Relaxed structures: CdTe

Films of CdTe with (110) faces were cut to different thicknesses. Each has the bulk's composition, and bare surfaces. The in-plane lattice was held at the bulk's, and all atoms relaxed.

The (110) surface of CdTe (F-43m), 4.6 Å film, relaxed in PBEsol (GPAW):
4
Lattice="6.4698 0 0 0 4.5748 0 0 0 15.2959" pbc="T T F"
Te 4.614 0 6.244
Cd 3.473 2.287 7.299
Cd 0.238 0 7.997
Te 1.379 2.287 9.052

The (110) surface of CdTe (F-43m), 9.2 Å film, relaxed in PBEsol (GPAW):
8
Lattice="6.4698 0 0 0 4.5748 0 0 0 19.8877" pbc="T T F"
Te 4.831 0 6.265
Cd 3.569 2.287 7.141
Cd 6.309 0 8.611
Te 1.465 2.287 8.915
Te 4.7 0 10.973
Cd 3.074 2.287 11.276
Cd 0.334 0 12.747
Te 1.596 2.287 13.623

The (110) surface of CdTe (F-43m), 13.8 Å film, relaxed in PBEsol (GPAW):
12
Lattice="6.4698 0 0 0 4.5748 0 0 0 24.4795" pbc="T T F"
Te 4.89 0 6.286
Cd 3.614 2.287 7.128
Cd 6.344 0 8.654
Te 1.498 2.287 8.887
Te 4.771 0 11.021
Cd 3.145 2.287 11.181
Cd 6.38 0 13.299
Te 1.536 2.287 13.459
Te 4.733 0 15.593
Cd 3.109 2.287 15.826
Cd 0.379 0 17.352
Te 1.655 2.287 18.193

The (110) surface of CdTe (F-43m), 18.4 Å film, relaxed in PBEsol (GPAW):
16
Lattice="6.4698 0 0 0 4.5748 0 0 0 29.0713" pbc="T T F"
Te 4.918 0 6.298
Cd 3.636 2.287 7.126
Cd 6.36 0 8.675
Te 1.519 2.287 8.881
Te 4.798 0 11.046
Cd 3.17 2.287 11.164
Cd 6.4 0 13.339
Te 1.548 2.287 13.433
Te 4.783 0 15.638
Cd 3.165 2.287 15.732
Cd 6.405 0 17.907
Te 1.563 2.287 18.026
Te 4.754 0 20.19
Cd 3.126 2.287 20.397
Cd 0.401 0 21.945
Te 1.683 2.287 22.774
